Relaxed structures: CuGeO3

In CuGeO3, one Cu atom in 8 was replaced by Al, Sb or Te. All runs used one cell of 40 atoms, in which the atoms and the lattice relaxed.

CuGeO3 (Pmma), spin-polarized, not the ground state, relaxed in r2SCAN+D3(BJ)-ATM:
{"group": "Pmma", "cell": {"a": 8.299, "b": 2.938, "c": 4.851}, "sites": [["Cu", "2a", 0, 0, 0], ["Ge", "2f", 0.25, 0.5, 0.429], ["O", "2e", 0.25, 0, 0.6348], ["O", "4j", 0.0783, 0.5, 0.2216]]}

Al substituting for Cu in CuGeO3 (Pmma), 1 in 8, spin-polarized, not the ground state, relaxed in r2SCAN+D3(BJ):
40
Lattice="0.0712 5.8877 4.7576 0.0712 -5.8877 4.7576 8.3514 0 0.1186" pbc="T T T"
Al 8.073 -0.002 0.374
O 6.606 -0.002 1.696
Ge 2.091 -1.454 2.084
Ge 2.091 1.45 2.084
Ge 6.429 -1.49 2.784
Ge 6.429 1.485 2.784
O 2.076 -2.934 3.06
O 2.123 -0.002 3.11
O 2.076 2.93 3.06
O 4.828 -4.418 3.657
O 4.943 -1.439 3.662
O 4.943 1.434 3.662
O 4.828 4.413 3.657
O 7.815 -1.47 3.816
O 7.815 1.466 3.816
O 7.604 -4.549 3.998
O 7.604 4.544 3.998
Cu 4.212 -2.934 4.731
Cu 4.212 2.93 4.731
Cu 0.086 -2.97 4.786
Cu 0.096 -0.002 4.805
Cu 4.257 -0.002 4.754
Cu 0.086 2.965 4.786
O 0.754 -4.541 5.794
O 3.562 -4.417 5.818
O 3.584 -1.464 5.809
O 3.584 1.46 5.809
O 3.562 4.412 5.818
O 0.754 4.536 5.794
O 0.725 -1.478 5.893
O 0.725 1.474 5.893
O 6.448 -0.002 6.516
O 6.526 -2.92 6.569
O 6.526 2.915 6.569
Ge 2.184 -1.466 6.839
Ge 2.184 1.462 6.839
Ge 6.403 -1.447 7.546
Ge 6.403 1.442 7.546
O 2.171 -0.002 7.866
Cu 4.22 -0.002 9.475

Al substituting for Cu in CuGeO3 (Pmma), 1 in 8, spin-polarized, not the ground state, relaxed in rVV10:
40
Lattice="0.0651 6.0075 4.8474 0.0651 -6.0075 4.8474 8.4355 0 0.109" pbc="T T T"
Al 8.152 -0.002 0.37
O 6.672 -0.002 1.712
Ge 2.123 -1.484 2.122
Ge 2.123 1.479 2.122
Ge 6.48 -1.526 2.827
Ge 6.48 1.521 2.827
O 2.087 -2.993 3.121
O 2.087 2.989 3.121
O 2.141 -0.002 3.17
O 4.831 -4.505 3.712
O 4.961 -1.471 3.722
O 4.961 1.466 3.722
O 4.831 4.5 3.712
O 7.908 -1.509 3.866
O 7.908 1.505 3.866
O 7.672 -4.647 4.072
O 7.672 4.642 4.072
Cu 4.252 -2.996 4.825
Cu 4.298 -0.002 4.846
Cu 4.252 2.991 4.825
Cu 0.082 -3.037 4.867
Cu 0.092 -0.002 4.886
Cu 0.082 3.032 4.867
O 0.763 -4.636 5.879
O 3.646 -1.499 5.93
O 3.646 1.494 5.93
O 0.763 4.632 5.879
O 3.64 -4.506 5.953
O 0.71 -1.516 5.992
O 0.71 1.512 5.992
O 3.64 4.501 5.953
O 6.489 -0.002 6.629
O 6.573 -2.973 6.675
O 6.573 2.968 6.675
Ge 2.2 -1.499 6.96
Ge 2.2 1.494 6.96
Ge 6.438 -1.476 7.682
Ge 6.438 1.471 7.682
O 2.168 -0.002 8.006
Cu 4.255 -0.002 9.663

Al substituting for Cu in CuGeO3 (Pmma), 1 in 8, spin-polarized, not the ground state, relaxed in r2SCAN+D3(BJ)-ATM:
40
Lattice="0.0771 5.8892 4.7606 0.0771 -5.8892 4.7606 8.4186 0 0.1282" pbc="T T T"
Al 8.133 -0.002 0.395
O 6.672 -0.002 1.72
Ge 2.103 -1.454 2.075
Ge 2.103 1.45 2.075
Ge 6.49 -1.491 2.807
Ge 6.49 1.486 2.807
O 2.095 -2.935 3.05
O 2.139 -0.002 3.1
O 2.095 2.93 3.05
O 4.882 -4.419 3.669
O 4.995 -1.439 3.67
O 4.995 1.434 3.67
O 4.882 4.415 3.669
O 7.873 -1.471 3.843
O 7.873 1.466 3.843
O 7.665 -4.55 4.023
O 7.665 4.545 4.023
Cu 4.248 -2.935 4.731
Cu 4.248 2.93 4.731
Cu 0.089 -2.971 4.795
Cu 0.103 -0.002 4.812
Cu 4.295 -0.002 4.756
Cu 0.089 2.967 4.795
O 0.762 -4.542 5.799
O 3.576 -4.418 5.807
O 3.612 -1.465 5.805
O 3.612 1.46 5.805
O 3.576 4.413 5.807
O 0.762 4.538 5.799
O 0.748 -1.479 5.889
O 0.748 1.474 5.889
O 6.521 -0.002 6.543
O 6.599 -2.919 6.596
O 6.599 2.915 6.596
Ge 2.209 -1.467 6.831
Ge 2.209 1.462 6.831
Ge 6.47 -1.446 7.573
Ge 6.47 1.442 7.573
O 2.202 -0.002 7.857
Cu 4.26 -0.002 9.478

Sb substituting for Cu in CuGeO3 (Pmma), 1 in 8, spin-polarized, not the ground state, relaxed in r2SCAN+D3(BJ):
40
Lattice="-0.3367 5.9077 4.7351 -0.3367 -5.9077 4.7351 9.3679 0 -0.5964" pbc="T T T"
O 6.557 0.003 1.446
Ge 2.462 -1.463 1.732
Ge 2.462 1.469 1.732
Ge 6.595 -1.462 2.455
Ge 6.595 1.468 2.455
O 2.465 -2.953 2.678
O 2.48 0.003 2.733
O 2.465 2.958 2.678
O 5.099 -4.436 3.44
O 5.164 -1.484 3.443
O 8.067 -1.46 3.38
O 5.164 1.49 3.443
O 8.067 1.465 3.38
O 5.099 4.442 3.44
O 7.94 -4.468 3.521
O 7.94 4.474 3.521
Cu 9.024 0.003 4.182
Cu 8.927 -2.932 4.31
Cu 8.927 2.937 4.31
Cu 4.321 -2.957 4.406
Cu 4.349 0.003 4.391
Cu 4.321 2.963 4.406
O 3.515 -1.483 5.338
O 3.515 1.489 5.338
O 3.459 -4.434 5.364
O 3.459 4.439 5.364
O 0.588 -4.494 5.576
O 0.588 4.5 5.576
O 0.582 -1.448 5.661
O 0.582 1.454 5.661
O 6.275 -2.94 6.216
O 6.282 0.003 6.213
O 6.275 2.946 6.216
Ge 2.156 -1.475 6.407
Ge 2.156 1.481 6.407
Ge 6.182 -1.474 7.197
Ge 6.182 1.48 7.197
O 2.305 0.003 7.391
Sb -0.259 0.003 8.832
Cu 3.976 0.003 9.171

Sb substituting for Cu in CuGeO3 (Pmma), 1 in 8, spin-polarized, not the ground state, relaxed in rVV10:
40
Lattice="-0.1526 6.028 4.8796 -0.1526 -6.028 4.8796 9.0114 0 -0.2756" pbc="T T T"
O 6.641 0.003 1.636
Ge 2.321 -1.501 1.99
Ge 2.321 1.506 1.99
Ge 6.629 -1.494 2.669
Ge 6.629 1.499 2.669
O 2.355 -3.03 2.949
O 2.355 3.036 2.949
O 2.348 0.003 3.014
O 4.936 -4.531 3.57
O 5.126 -1.523 3.617
O 5.126 1.528 3.617
O 4.936 4.536 3.57
O 8.088 -1.499 3.688
O 8.088 1.505 3.688
O 7.774 -4.512 3.925
O 7.774 4.518 3.925
Cu 4.308 -3.026 4.647
Cu 4.379 0.003 4.627
Cu 4.308 3.031 4.647
Cu 8.693 -2.972 4.847
Cu 8.693 2.978 4.847
Cu -0.142 0.003 4.949
O 3.511 -4.522 5.712
O 3.62 -1.516 5.653
O 3.62 1.522 5.653
O 3.511 4.528 5.712
O 0.587 -4.554 5.98
O 0.613 -1.473 6.024
O 0.613 1.479 6.024
O 0.587 4.56 5.98
O 6.512 -2.994 6.544
O 6.512 3 6.544
O 6.507 0.003 6.578
Ge 2.242 -1.518 6.752
Ge 2.242 1.524 6.752
Ge 6.309 -1.512 7.561
Ge 6.309 1.518 7.561
O 2.382 0.003 7.743
Sb 0.086 0.003 9.306
Cu 4.117 0.003 9.571

Sb substituting for Cu in CuGeO3 (Pmma), 1 in 8, spin-polarized, not the ground state, relaxed in r2SCAN+D3(BJ)-ATM:
40
Lattice="-0.4033 5.9103 4.7495 -0.4033 -5.9103 4.7495 9.5309 0 -0.7184" pbc="T T T"
Cu 4.755 0.003 -0.346
O 6.587 0.003 1.433
Ge 2.527 -1.463 1.646
Ge 2.527 1.468 1.646
Ge 6.607 -1.464 2.439
Ge 6.607 1.469 2.439
O 2.507 -2.949 2.598
O 2.528 0.003 2.646
O 2.507 2.954 2.598
O 8.036 -4.482 3.427
O 5.173 -4.436 3.445
O 5.164 -1.481 3.41
O 8.066 -1.463 3.386
O 5.164 1.487 3.41
O 8.066 1.468 3.386
O 5.173 4.441 3.445
O 8.036 4.487 3.427
Cu 9.1 0.003 4.084
Cu 9.042 -2.941 4.176
Cu 9.042 2.947 4.176
Cu 4.342 -2.956 4.378
Cu 4.348 0.003 4.364
Cu 4.342 2.961 4.378
O 3.471 -4.437 5.31
O 3.516 -1.483 5.313
O 3.516 1.488 5.313
O 3.471 4.443 5.31
O 0.598 -4.497 5.482
O 0.598 4.503 5.482
O 0.578 -1.455 5.573
O 0.578 1.46 5.573
O 6.23 -2.947 6.209
O 6.231 0.003 6.191
O 6.23 2.953 6.209
Ge 2.134 -1.474 6.354
Ge 2.134 1.48 6.354
Ge 6.164 -1.473 7.179
Ge 6.164 1.479 7.179
O 2.252 0.003 7.348
Sb -0.383 0.003 8.785

Te substituting for Cu in CuGeO3 (Pmma), 1 in 8, spin-polarized, not the ground state, relaxed in rVV10:
{"group": "C2/m", "cell": {"a": 10.12, "b": 12.178, "c": 8.361, "beta": 91.66}, "sites": [["Cu", "2b", 0, 0.5, 0], ["Cu", "2c", 0, 0, 0.5], ["Cu", "2d", 0, 0.5, 0.5], ["Cu", "4g", 0, 0.2587, 0], ["Cu", "4h", 0, 0.2498, 0.5], ["Ge", "8j", 0.2106, 0.3755, 0.2628], ["Ge", "8j", 0.2189, 0.1276, 0.2645], ["O", "4i", 0.1876, 0.5, 0.7488], ["O", "4i", 0.1898, 0, 0.7353], ["O", "8j", 0.1085, 0.1247, 0.4251], ["O", "8j", 0.1088, 0.3786, 0.0854], ["O", "8j", 0.1137, 0.375, 0.4376], ["O", "8j", 0.1208, 0.1378, 0.0793], ["O", "8j", 0.1846, 0.2467, 0.7379], ["Te", "2a", 0, 0, 0]]}

Te substituting for Cu in CuGeO3 (Pmma), 1 in 8, spin-polarized, not the ground state, relaxed in r2SCAN+D3(BJ)-ATM:
{"group": "C2/m", "cell": {"a": 9.873, "b": 11.916, "c": 8.593, "beta": 94.29}, "sites": [["Cu", "2b", 0, 0.5, 0], ["Cu", "2c", 0, 0, 0.5], ["Cu", "2d", 0, 0.5, 0.5], ["Cu", "4g", 0, 0.2597, 0], ["Cu", "4h", 0, 0.2496, 0.5], ["Ge", "8j", 0.2063, 0.3759, 0.2714], ["Ge", "8j", 0.2095, 0.1285, 0.2655], ["O", "4i", 0.1961, 0, 0.7119], ["O", "4i", 0.1979, 0.5, 0.7373], ["O", "8j", 0.0969, 0.1247, 0.4113], ["O", "8j", 0.1047, 0.3795, 0.0961], ["O", "8j", 0.1059, 0.3746, 0.43], ["O", "8j", 0.1265, 0.1437, 0.0775], ["O", "8j", 0.1906, 0.247, 0.7199], ["Te", "2a", 0, 0, 0]]}
